Crystal record: La2PtAl3 (R-3m)

The starting structure is a calculated one from the Alexandria database (agm005680663).

How was it computed?
Structure relaxed by r2SCAN in our DFT code. Relaxed separately: PBEsol (our DFT code).

Computing times, on virtual CPUs of a shared AMD EPYC server
Method | k-points | One run
r2SCAN (our DFT code) | 8×8×8 | 39 s on 1 CPU
PBEsol (our DFT code) | 8×8×8 | 23 s on 1 CPU
MS2 (VASP) | 8×8×8 | not given
HSE06 (our DFT code) | 7×7×7 | 34 s on 4 CPUs
HSEsol (our DFT code) | 7×7×7 | 38 s on 4 CPUs
One run is the wall time to compute the 6-atom cell from scratch, at fixed geometry with those k-points, plus any analysis of its bands, orbitals and charges, which differs between methods.

The plasma energy is the unscreened one, from the bands' slopes on the Fermi surface, which was sampled on a fine grid of its own, and not on the k-mesh. It is not the plasmon's energy, which is shifted by transitions between bands. Among metals that have been measured, Drude fits to optical data mostly come within 10% of such values for simple and noble metals. They are up to about 40% lower for transition metals and their compounds, and lower still for strongly correlated ones. The mean over directions is a root mean square. Spin-orbit coupling can matter with Pt: in tests on metals with 5d elements, it lowered the plasma energy by 5% typically and 17% at most. The resistivity is only the part that phonons cause in a perfect, ordered crystal, by the Boltzmann equation with harmonic phonons and no thermal expansion. In tests, half of 74 compounds measured 1.1 to 2 times r2SCAN's value, or 1.2 to 2.1 times PBEsol's, in part from their defects. A quarter measured more, carbides often several times as much, and a few about a third less than was computed. Spin-orbit coupling is left out, and can matter with Pt: in tests with Ta, W, Re, Ir and Pt, leaving it out put the resistivity 4 to 36% low. The mean over directions is the inverse of the mean conductivity, and is near a polycrystal's value.

What does the calculation predict?
Property | Method and value
Formation energy (eV/atom) | r2SCAN gives −0.790, PBEsol gives −0.735
Volume per atom (Å³) | r2SCAN gives 21.16, PBEsol gives 20.58
Resistivity from phonons at 300 K (mean over directions), in μΩ cm | r2SCAN gives 31.5, PBEsol gives 32.1
Drude plasma energy (mean over directions), in eV | r2SCAN gives 4.15, PBEsol gives 4.10

It has no band gap in r2SCAN. It has none in HSE06 or HSEsol either.

What is known of its stability?
At 0 K, r2SCAN finds no imaginary vibration in a supercell of 48 atoms.

Where are the atoms?
data_La2PtAl3
_symmetry_space_group_name_H-M 'R-3m'
_symmetry_Int_Tables_number 166
_cell_length_a 5.673
_cell_length_b 5.673
_cell_length_c 13.667
_cell_angle_alpha 90
_cell_angle_beta 90
_cell_angle_gamma 120
loop_
_atom_site_label
_atom_site_fract_x
_atom_site_fract_y
_atom_site_fract_z
Al1 0 0.5 0.5
La1 0 0 0.3755
Pt1 0 0 0